PtIrGe2 (Pmc21)

PtIrGe2 was derived from PtPdGe2 (Pmc21; itself made from PdGe by substitution) by replacing Pd by Ir.

How was it computed?
PBEsol: plane-wave DFT (GPAW), gave the structure
MACE-MPA-0: machine-learned potential, relaxed for itself

Computing times, on virtual CPUs of a shared server
Method | k-points | One run
PBEsol (GPAW) | 10×6×6 | 3 min on 6 CPUs
SCAN (VASP) | 10×6×6 | not given
MACE-MPA-0 | n/a | under 1 s on 1 CPU
One run is the wall time to compute the 8-atom cell from scratch, at fixed geometry with those k-points, plus any analysis of its bands, orbitals and charges, which differs between methods.

The density of states is a broadened average over interpolated bands, and can be 20% or more from the value at the Fermi level itself.

Where are the atoms?
The crystal is orthorhombic (Pmc21). Its primitive cell in POSCAR format:
PtIrGe2
1.0
3.6756 0 0
0 6.1823 0
0 0 5.5428
Ge Ir Pt
4 2 2
Direct
0 0.3282 0.184
0.5 0.1547 0.8107
0 0.6718 0.684
0.5 0.8453 0.3107
0 0.9507 0.0022
0 0.0493 0.5022
0.5 0.5556 0.0031
0.5 0.4444 0.5031

What is known of its stability?
At 0 K, MACE-MPA-0 finds no imaginary vibration in a supercell of 64 atoms.

What does the calculation predict?
Method | Formation energy (eV/atom) | Volume per atom (Å³) | Bulk modulus (GPa) | Density of states at E_F (states/eV per atom)
PBEsol | −0.475 | 15.74 | n/a | 0.16
MACE-MPA-0 | −0.420 | 16.30 | 159 | n/a

It has no band gap in PBEsol.